Crystal record: ScIrZnGa (F-43m)

ScIrZnGa was built from ScNiZnGa (F-43m) by replacing Ni by Ir.

Method
Our DFT code relaxed the cell in r2SCAN, with our DFT code's soft PAW datasets, plane waves to 500 eV, Gaussian smearing of 0.1 eV. A copy was also relaxed with the hybrid HSE06 (our DFT code).

Computing times, on virtual CPUs of a shared AMD EPYC server
Method | k-points | One run
r2SCAN (our DFT code) | 10×10×10 | 28 s on 1 CPU
MS-B86bl (VASP) | 10×10×10 | not given
MS2 (GPAW) | 10×10×10 | not given
HSE06 (our DFT code) | 8×8×8 | 27 s on 4 CPUs
One run is the wall time to compute the 4-atom cell from scratch, at fixed geometry with those k-points, plus any analysis of its bands, orbitals and charges, which differs between methods.

A machine-learned potential finds that this structure, once disturbed, distorts and gains at least 51 meV per atom. The plasma energy is the unscreened one, from the bands' slopes on the Fermi surface, which was sampled on a fine grid of its own, and not on the k-mesh. It is not the plasmon's energy, which is shifted by transitions between bands. Among metals that have been measured, Drude fits to optical data mostly come within 10% of such values for simple and noble metals. They are up to about 40% lower for transition metals and their compounds, and lower still for strongly correlated ones. Spin-orbit coupling can matter with Ir: in tests on metals with 5d elements, it lowered the plasma energy by 5% typically and 17% at most. The product ρλ of resistivity and mean free path follows from the Fermi surface alone, which was sampled on a fine grid of its own, and not on the k-mesh. It assumes one mean free path λ for all electrons, and gives neither ρ nor λ by itself. The smaller it is, the less resistivity a thin film's or wire's surfaces add. As a guide to real films it is rough: among metals that have been measured, fits to resistivity against thickness match it for some, and are larger for most, at times tenfold. Spin-orbit coupling can matter with Ir: in tests on W and Pt, it raised ρλ by 10 to 25%. HSE06 tends to make a metal's bands too wide and its moments too large, so a GGA is often nearer to measurement.

Structure
The crystal is cubic (F-43m). Its primitive cell in POSCAR format:
ScIrZnGa
1.0
0 3.1403 3.1403
3.1403 0 3.1403
3.1403 3.1403 0
Sc Ir Zn Ga
1 1 1 1
Direct
0 0 0
0.75 0.75 0.75
0.25 0.25 0.25
0.5 0.5 0.5

Properties
Method | Formation energy (eV/atom) | Volume per atom (Å³) | Drude plasma energy (mean over directions), in eV | Resistivity times mean free path, ρλ (mean over directions), in 10⁻¹⁶ Ω m²
r2SCAN | −0.571 | 15.48 | 5.15 | 11.1
HSE06 | −0.605 | 15.60 | n/a | n/a

It has no band gap in r2SCAN, and the states at the Fermi level are mainly Sc d, Ir d and Ga p. It has none in HSE06 either.

Stability
At 0 K, HSE06 finds no imaginary vibration at the zone centre, though the machine-learned potential PET-OMat-S finds almost no stiffness against one strain.